Crystal record: Sc2Ni12P7 (P-6)

The starting structure is Materials Project mp-3084.

Method
VASP relaxed the atoms and the lattice in PBE, with PBE PAW potentials (P, Sc_sv, Ni_pv), a 520 eV cutoff, Gaussian smearing of 0.1 eV and 4×4×8 k-points along the computed cell's own vectors. The spins are collinear and spin–orbit coupling is left out, so no moment has an orbital part. An atom's moment is the part within a sphere round it, so the atoms' moments needn't add up to the cell's.

Computing times, on virtual CPUs of a shared server
Method | k-points | Work | Runs | Total CPU time
PBE (VASP) | 4×4×8 | 1 cell of 21 atoms, relaxed | 4 | 5.2 h
A total includes any relaxation, mostly from another method's geometry, and further runs for band edges, spin states, other properties or references, whose cells and meshes can differ.

The PBE formation energy is against the pure elements, each relaxed by the same method, and has no fitted corrections. In a test on known compounds, such values lay typically 0.05 eV per atom from measured enthalpies, and over 0.18 in one case of ten. It doesn't show whether the crystal is stable against other compounds.

Structure
The crystal is hexagonal, P-6 (No. 174), with a = 8.975 Å, c = 3.595 Å. These and the sites are of the conventional cell, and the computed one has 21 atoms.

Element | Site | Position | Spin moment in PBE (μB)
P | 1a | 0, 0, 0 | 0.00
P | 3j | 0.4124, 0.2936, 0 | 0.00
P | 3k | 0.1183, 0.4118, 1/2 | 0.00
Sc | 1f | 2/3, 1/3, 1/2 | 0.00
Sc | 1c | 1/3, 2/3, 0 | 0.00
Ni | 3k | 0.0506, 0.6165, 1/2 | 0.00
Ni | 3k | 0.2202, 0.0941, 1/2 | 0.00
Ni | 3j | 0.1551, 0.2764, 0 | 0.00
Ni | 3j | 0.4362, 0.0627, 0 | 0.00

Results
Property | Method and value
Net spin moment of the 21-atom cell | PBE gives 0.00 μB
Formation energy | PBE gives −0.764 eV/atom
Volume | PBE gives 11.94 Å³ per atom

In PBE the state given has no atom with a moment of 0.1 μB or more, and no gap or one of under 0.1 eV. Its spins started with sizes of 1.5 μB on Ni. The crystal was first relaxed from a start with parallel spins, and two other patterns of signs were then tried at that geometry. Both ended with much the same moments as the first. An order that wasn't tried may lie lower. The relaxation kept the symmetry of the atoms and their starting spins. Any distortions of under 0.02 Å were then averaged out.

Experiment
The measured lattice constant a is 9.013 Å (Wurth et al., 2001; one of 2 reports), while PBE gives 8.975 Å. The measured lattice constant c is 3.59 Å (Wurth et al., 2001; one of 2 reports), while PBE gives 3.595 Å.